Relaxed structures: FeO

Biaxial strain was applied to FeO in the (001) plane. Positive strain is tensile. The atoms and the rest of the lattice relaxed, so that the only stress is the imposed one.

FeO (Fm-3m), spin-polarized, unstable to distortion according to a learned potential, relaxed in LDA (VASP):
{"group": "Fm-3m", "cell": {"a": 4.176}, "sites": [["Fe", "4a", 0, 0, 0], ["O", "4b", 0, 0, 0.5]]}

FeO (Fm-3m), -2% biaxial strain in the (001) plane, spin-polarized, relaxed in LDA (VASP):
{"group": "I4/mmm", "cell": {"a": 2.894, "c": 4.321}, "sites": [["Fe", "2a", 0, 0, 0], ["O", "2b", 0, 0, 0.5]]}

FeO (Fm-3m), -1% biaxial strain in the (001) plane, spin-polarized, relaxed in LDA (VASP):
{"group": "I4/mmm", "cell": {"a": 2.924, "c": 4.237}, "sites": [["Fe", "2a", 0, 0, 0], ["O", "2b", 0, 0, 0.5]]}

FeO (Fm-3m), +1% biaxial strain in the (001) plane, spin-polarized, relaxed in LDA (VASP):
{"group": "I4/mmm", "cell": {"a": 2.983, "c": 4.125}, "sites": [["Fe", "2a", 0, 0, 0], ["O", "2b", 0, 0, 0.5]]}

FeO (Fm-3m), +2% biaxial strain in the (001) plane, spin-polarized, relaxed in LDA (VASP):
{"group": "I4/mmm", "cell": {"a": 3.012, "c": 4.083}, "sites": [["Fe", "2a", 0, 0, 0], ["O", "2b", 0, 0, 0.5]]}

FeO (Fm-3m), +2% biaxial strain in the (001) plane, other dimensions held, spin-polarized, relaxed in LDA (VASP):
{"group": "I4/mmm", "cell": {"a": 3.012, "c": 4.176}, "sites": [["Fe", "2a", 0, 0, 0], ["O", "2b", 0, 0, 0.5]]}
